Relaxed structures: InS

Biaxial strain was applied to InS in the (001) plane. Positive strain is tensile. The atoms and the rest of the lattice relaxed, so that the only stress is the imposed one.

InS (C2/m), relaxed in r2SCAN+rVV10 (our DFT code):
{"group": "C2/m", "cell": {"a": 11.593, "b": 3.958, "c": 4.375, "beta": 110.69}, "sites": [["In", "4i", 0.1165, 0, 0.98], ["S", "4i", 0.1571, 0.5, 0.6527]]}

InS (C2/m), relaxed in revPBE+D3(BJ) (CP2K):
{"group": "C2/m", "cell": {"a": 11.7, "b": 3.961, "c": 4.143, "beta": 110.38}, "sites": [["In", "4i", 0.1191, 0, 0.2269], ["S", "4i", 0.1526, 0.5, 0.6676]]}

InS (C2/m), -1% biaxial strain in the (001) plane, relaxed in PBE+D3(BJ) (our DFT code):
{"group": "C2/m", "cell": {"a": 11.573, "b": 3.933, "c": 4.341, "beta": 111.03}, "sites": [["In", "4i", 0.1169, 0, 0.9833], ["S", "4i", 0.1552, 0.5, 0.6433]]}

InS (C2/m), -1% biaxial strain in the (001) plane, relaxed in r2SCAN+rVV10 (our DFT code):
{"group": "C2/m", "cell": {"a": 11.48, "b": 3.918, "c": 4.491, "beta": 110.84}, "sites": [["In", "4i", 0.1152, 0, 0.9695], ["S", "4i", 0.1583, 0.5, 0.6545]]}

InS (C2/m), -1% biaxial strain in the (001) plane, relaxed in revPBE+D3(BJ) (CP2K):
{"group": "C2/m", "cell": {"a": 11.631, "b": 3.922, "c": 4.227, "beta": 111.06}, "sites": [["In", "4i", 0.1181, 0, 0.9988], ["S", "4i", 0.1534, 0.5, 0.6372]]}

InS (C2/m), -0.5% biaxial strain in the (001) plane, relaxed in PBE+D3(BJ) (our DFT code):
{"group": "C2/m", "cell": {"a": 11.631, "b": 3.953, "c": 4.289, "beta": 110.97}, "sites": [["In", "4i", 0.1176, 0, 0.9897], ["S", "4i", 0.1546, 0.5, 0.6428]]}

InS (C2/m), -0.5% biaxial strain in the (001) plane, relaxed in r2SCAN+rVV10 (our DFT code):
{"group": "C2/m", "cell": {"a": 11.537, "b": 3.938, "c": 4.431, "beta": 110.76}, "sites": [["In", "4i", 0.1159, 0, 0.9747], ["S", "4i", 0.1577, 0.5, 0.6535]]}

InS (C2/m), -0.5% biaxial strain in the (001) plane, relaxed in revPBE+D3(BJ) (CP2K):
{"group": "C2/m", "cell": {"a": 11.682, "b": 3.941, "c": 4.183, "beta": 110.93}, "sites": [["In", "4i", 0.1186, 0, 0.2321], ["S", "4i", 0.1529, 0.5, 0.6685]]}

InS (C2/m), +0.5% biaxial strain in the (001) plane, relaxed in PBE+D3(BJ) (our DFT code):
{"group": "C2/m", "cell": {"a": 11.748, "b": 3.993, "c": 4.194, "beta": 110.9}, "sites": [["In", "4i", 0.1188, 0, 0.0023], ["S", "4i", 0.1537, 0.5, 0.6424]]}

InS (C2/m), +0.5% biaxial strain in the (001) plane, relaxed in r2SCAN+rVV10 (our DFT code):
{"group": "C2/m", "cell": {"a": 11.652, "b": 3.978, "c": 4.318, "beta": 110.63}, "sites": [["In", "4i", 0.1172, 0, 0.986], ["S", "4i", 0.1566, 0.5, 0.6519]]}

InS (C2/m), +0.5% biaxial strain in the (001) plane, relaxed in revPBE+D3(BJ) (CP2K):
{"group": "C2/m", "cell": {"a": 11.719, "b": 3.981, "c": 4.109, "beta": 109.86}, "sites": [["In", "4i", 0.1195, 0, 0.2227], ["S", "4i", 0.1524, 0.5, 0.6671]]}

InS (C2/m), +1% biaxial strain in the (001) plane, relaxed in PBE+D3(BJ) (our DFT code):
{"group": "C2/m", "cell": {"a": 11.766, "b": 4.013, "c": 4.153, "beta": 110.37}, "sites": [["In", "4i", 0.1193, 0, 0.2305], ["S", "4i", 0.1533, 0.5, 0.6643]]}

InS (C2/m), +1% biaxial strain in the (001) plane, relaxed in r2SCAN+rVV10 (our DFT code):
{"group": "C2/m", "cell": {"a": 11.709, "b": 3.998, "c": 4.265, "beta": 110.59}, "sites": [["In", "4i", 0.1178, 0, 0.9917], ["S", "4i", 0.1561, 0.5, 0.6512]]}

InS (C2/m), +1% biaxial strain in the (001) plane, relaxed in revPBE+D3(BJ) (CP2K):
{"group": "C2/m", "cell": {"a": 11.739, "b": 4.001, "c": 4.074, "beta": 109.35}, "sites": [["In", "4i", 0.1198, 0, 0.2179], ["S", "4i", 0.1523, 0.5, 0.6664]]}

InS (C2/m), +1% biaxial strain in the (001) plane, other dimensions held, relaxed in PBE+D3(BJ) (our DFT code):
{"group": "C2/m", "cell": {"a": 11.8, "b": 4.013, "c": 4.245, "beta": 111.04}, "sites": [["In", "4i", 0.1183, 0, 0.2402], ["S", "4i", 0.1545, 0.5, 0.6631]]}

InS (C2/m), +1% biaxial strain in the (001) plane, other dimensions held, relaxed in r2SCAN+rVV10 (our DFT code):
{"group": "C2/m", "cell": {"a": 11.71, "b": 3.998, "c": 4.38, "beta": 110.88}, "sites": [["In", "4i", 0.1167, 0, 0.9812], ["S", "4i", 0.1572, 0.5, 0.6562]]}

InS (C2/m), +1% biaxial strain in the (001) plane, other dimensions held, relaxed in revPBE+D3(BJ) (CP2K):
{"group": "C2/m", "cell": {"a": 11.765, "b": 4.001, "c": 4.148, "beta": 109.9}, "sites": [["In", "4i", 0.119, 0, 0.2278], ["S", "4i", 0.1533, 0.5, 0.6663]]}
